Relaxed structures: PdSe2

In PdSe2, one Pd atom in 8 was replaced by In or Pb. All runs used one cell of 24 atoms, in which the atoms and the lattice relaxed.

PdSe2 (Pa-3), relaxed in PBEsol (VASP):
{"group": "Pa-3", "cell": {"a": 6.142}, "sites": [["Pd", "4b", 0, 0, 0.5], ["Se", "8c", 0.1176, 0.1176, 0.1176]]}

PdSe2 (Pa-3), relaxed in PBEsol+SOC (our DFT code):
{"group": "Pa-3", "cell": {"a": 6.139}, "sites": [["Pd", "4a", 0, 0, 0], ["Se", "8c", 0.1173, 0.6173, 0.8827]]}

PdSe2 (Pa-3), relaxed in SOGGA (VASP):
{"group": "Pa-3", "cell": {"a": 6.112}, "sites": [["Pd", "4a", 0, 0, 0], ["Se", "8c", 0.1178, 0.6178, 0.8822]]}

PdSe2 (Pa-3), relaxed in WC (SIESTA):
{"group": "Pa-3", "cell": {"a": 6.203}, "sites": [["Pd", "4a", 0, 0, 0], ["Se", "8c", 0.1187, 0.6187, 0.8813]]}

In substituting for Pd in PdSe2 (Pa-3), 1 in 8, relaxed in PBEsol+SOC (our DFT code):
24
Lattice="-6.211 -0.0284 -6.2107 6.2375 -0.0025 -6.2373 0.0003 -6.2315 -6.2395" pbc="T T T"
Se 0.779 -5.5 -16.129
Se 0.732 -3.858 -13.181
Se -2.382 -5.527 -11.743
Se 3.68 -5.481 -11.716
Se -0.734 -2.585 -11.696
Se 0.733 -5.527 -10.068
Se 2.418 -2.417 -10.056
Se -3.797 -2.436 -10.036
Pd 0.013 -3.131 -9.344
Se 3.824 -3.827 -8.651
Se -2.391 -3.845 -8.632
Se -0.706 -0.735 -8.619
Se 0.761 -3.677 -6.992
Se -3.653 -0.781 -6.972
Se 2.409 -0.735 -6.945
Pd -3.105 -3.13 -6.225
Pd 3.119 -3.117 -6.238
Pd 0.013 -0.015 -6.224
Se -0.705 -2.405 -5.506
Pd 0 -3.116 -3.12
Pd -3.105 -0.014 -3.105
Pd 3.119 -0.001 -3.119
Se -0.752 -0.763 -2.558
In 0 0 0

In substituting for Pd in PdSe2 (Pa-3), 1 in 8, relaxed in SOGGA (VASP):
24
Lattice="-6.1725 -0.0101 -6.1736 6.1848 -0.0005 -6.1859 0.0013 -6.1853 -6.1851" pbc="T T T"
Se 0.774 -5.434 -16.015
Se 0.728 -3.827 -13.096
Se -2.357 -5.461 -11.642
Se 3.658 -5.423 -11.609
Se -0.749 -2.54 -11.599
Se 0.738 -5.468 -10.001
Se -3.795 -2.387 -9.983
Se 2.377 -2.377 -9.994
Pd 0.007 -3.098 -9.272
Se -2.363 -3.819 -8.551
Se 3.809 -3.809 -8.561
Se -0.724 -0.728 -8.544
Se 0.763 -3.656 -6.946
Se -3.644 -0.773 -6.935
Se 2.371 -0.735 -6.903
Pd -3.086 -3.098 -6.179
Pd 3.093 -3.093 -6.185
Pd 0.006 -0.005 -6.18
Se -0.715 -2.369 -5.449
Pd 0.001 -3.093 -3.093
Pd -3.086 -0.005 -3.087
Pd 3.092 0 -3.093
Se -0.76 -0.762 -2.529
In 0 0 0

In substituting for Pd in PdSe2 (Pa-3), 1 in 8, relaxed in r2SCAN+SOC (our DFT code):
24
Lattice="-6.2927 -0.0362 -6.2916 6.3275 -0.0009 -6.3263 -0.0003 -6.3135 -6.3275" pbc="T T T"
Se 0.766 -5.605 -16.345
Se 0.724 -3.883 -13.337
Se -2.444 -5.63 -11.924
Se 3.727 -5.586 -11.909
Se -0.714 -2.635 -11.888
Se 0.717 -5.622 -10.176
Se 2.484 -2.481 -10.173
Se -3.818 -2.501 -10.141
Pd 0.017 -3.175 -9.473
Se -2.449 -3.87 -8.772
Se 3.852 -3.849 -8.805
Se -0.683 -0.729 -8.77
Se 0.749 -3.716 -7.058
Se -3.693 -0.765 -7.037
Se 2.479 -0.72 -7.021
Pd -3.147 -3.175 -6.31
Pd 3.164 -3.157 -6.327
Pd 0.017 -0.019 -6.309
Se -0.689 -2.467 -5.608
Pd 0 -3.157 -3.164
Pd 3.164 0 -3.163
Pd -3.146 -0.018 -3.146
Se -0.731 -0.746 -2.6
In 0 0 0

In substituting for Pd in PdSe2 (Pa-3), 1 in 8, relaxed in WC (SIESTA):
24
Lattice="-6.2681 -0.015 -6.2653 6.2832 -0.0043 -6.2803 0.0022 -6.2837 -6.2825" pbc="T T T"
Se 0.792 -5.524 -16.276
Se 0.747 -3.891 -13.297
Se -2.396 -5.549 -11.815
Se 3.733 -5.514 -11.786
Se -0.763 -2.572 -11.772
Se 0.751 -5.555 -10.154
Se 2.412 -2.417 -10.155
Se -3.857 -2.425 -10.136
Pd 0.009 -3.152 -9.414
Se -2.394 -3.886 -8.673
Se 3.874 -3.878 -8.692
Se -0.734 -0.748 -8.674
Se 0.781 -3.731 -7.056
Se -3.716 -0.789 -7.042
Se 2.413 -0.754 -7.013
Pd -3.133 -3.149 -6.274
Pd 3.143 -3.144 -6.281
Pd 0.008 -0.01 -6.273
Se -0.729 -2.412 -5.532
Pd 0.001 -3.142 -3.141
Pd -3.134 -0.008 -3.133
Pd 3.142 -0.002 -3.14
Se -0.775 -0.779 -2.552
In 0 0 0

Pb substituting for Pd in PdSe2 (Pa-3), 1 in 8, relaxed in PBEsol+SOC (our DFT code):
24
Lattice="-6.2756 0.0156 -6.2745 6.2591 -0.0003 -6.258 -0.0003 -6.2593 -6.2586" pbc="T T T"
Se 0.792 -5.456 -16.086
Se 0.678 -3.848 -13.263
Se -2.412 -5.513 -11.838
Se 3.553 -5.451 -11.729
Se -0.805 -2.69 -11.724
Se 0.731 -5.565 -10.121
Se -3.839 -2.422 -10.096
Se 2.391 -2.391 -10.126
Pd -0.008 -3.122 -9.396
Se -2.408 -3.853 -8.665
Se 3.822 -3.822 -8.695
Se -0.748 -0.679 -8.67
Se 0.788 -3.554 -7.067
Se -3.57 -0.793 -7.062
Se 2.395 -0.731 -6.953
Pd -3.138 -3.122 -6.267
Pd 3.129 -3.13 -6.258
Pd -0.008 0.008 -6.266
Se -0.695 -2.396 -5.528
Pd 0 -3.13 -3.129
Pd -3.138 0.008 -3.137
Pd 3.13 0 -3.129
Se -0.809 -0.788 -2.705
Pb 0 0 0

Pb substituting for Pd in PdSe2 (Pa-3), 1 in 8, relaxed in SOGGA (VASP):
24
Lattice="-6.2489 0.034 -6.2473 6.2129 -0.0013 -6.2113 -0.0004 -6.2171 -6.213" pbc="T T T"
Se 0.775 -5.406 -15.978
Se 0.67 -3.819 -13.193
Se -2.4 -5.448 -11.751
Se 3.519 -5.406 -11.648
Se -0.814 -2.661 -11.647
Se 0.735 -5.511 -10.062
Se 2.36 -2.363 -10.067
Se -3.839 -2.381 -10.046
Pd -0.018 -3.092 -9.336
Se -2.397 -3.822 -8.605
Se 3.803 -3.804 -8.625
Se -0.772 -0.673 -8.609
Se 0.778 -3.523 -7.024
Se -3.555 -0.778 -7.024
Se 2.364 -0.736 -6.92
Pd -3.125 -3.092 -6.23
Pd 3.106 -3.109 -6.212
Pd -0.018 0.016 -6.229
Se -0.706 -2.365 -5.478
Pd 0 -3.109 -3.106
Pd -3.124 0.017 -3.124
Pd 3.106 -0.001 -3.106
Se -0.811 -0.779 -2.693
Pb 0 0 0

Pb substituting for Pd in PdSe2 (Pa-3), 1 in 8, relaxed in r2SCAN+SOC (our DFT code):
24
Lattice="-6.3293 -0.0553 -6.3223 6.3838 -0.0032 -6.3769 0.0012 -6.3947 -6.3789" pbc="T T T"
Se 0.837 -5.634 -16.325
Se 0.706 -3.958 -13.425
Se -2.435 -5.728 -12.049
Se 3.631 -5.613 -11.942
Se -0.76 -2.816 -11.921
Se 0.726 -5.748 -10.268
Se 2.491 -2.502 -10.264
Se -3.809 -2.578 -10.188
Pd 0.028 -3.227 -9.539
Se 3.865 -3.875 -8.89
Se -2.435 -3.951 -8.814
Se -0.67 -0.706 -8.81
Se 0.815 -3.637 -7.157
Se -3.575 -0.84 -7.136
Se 2.491 -0.725 -7.029
Pd -3.164 -3.225 -6.351
Pd 3.192 -3.199 -6.378
Pd 0.027 -0.029 -6.35
Se -0.65 -2.495 -5.653
Pd 0.001 -3.197 -3.189
Pd -3.165 -0.028 -3.161
Pd 3.192 -0.002 -3.188
Se -0.781 -0.82 -2.753
Pb 0 0 0

Pb substituting for Pd in PdSe2 (Pa-3), 1 in 8, relaxed in WC (SIESTA):
24
Lattice="-6.3359 0.0181 -6.3371 6.3167 -0.0009 -6.3179 -0.0001 -6.3162 -6.3189" pbc="T T T"
Se 0.802 -5.501 -16.261
Se 0.705 -3.887 -13.405
Se -2.431 -5.547 -11.931
Se 3.603 -5.497 -11.839
Se -0.817 -2.696 -11.834
Se 0.749 -5.593 -10.223
Se -3.893 -2.425 -10.211
Se 2.399 -2.399 -10.238
Pd -0.01 -3.149 -9.487
Se 3.873 -3.874 -8.763
Se -0.769 -0.706 -8.75
Se -2.418 -3.9 -8.736
Se 0.798 -3.603 -7.14
Se -3.622 -0.802 -7.134
Se 2.412 -0.752 -7.043
Pd 3.158 -3.159 -6.318
Pd -3.168 -3.149 -6.328
Pd -0.01 0.009 -6.327
Se -0.724 -2.412 -5.569
Pd 0 -3.158 -3.159
Pd -3.168 0.009 -3.169
Pd 3.158 0 -3.159
Se -0.821 -0.798 -2.713
Pb 0 0 0
